Relaxed structures: Cs2LiGaBr6

In Cs2LiGaBr6, every Br atom was replaced by Cl or I. Each began in the structure of Cs2LiGaBr6, and the atoms and the lattice relaxed within its symmetry.

Cs2LiGaCl6 (P4/mmm), held on the lattice of Cs2LiGaBr6, relaxed in PBEsol (GPAW):
{"group": "P4/mmm", "cell": {"a": 5.323, "c": 10.82}, "sites": [["Cl", "2e", 0, 0.5, 0.5], ["Cl", "2f", 0, 0.5, 0], ["Cl", "2h", 0.5, 0.5, 0.2046], ["Cs", "2g", 0, 0, 0.2816], ["Ga", "1c", 0.5, 0.5, 0], ["Li", "1d", 0.5, 0.5, 0.5]]}
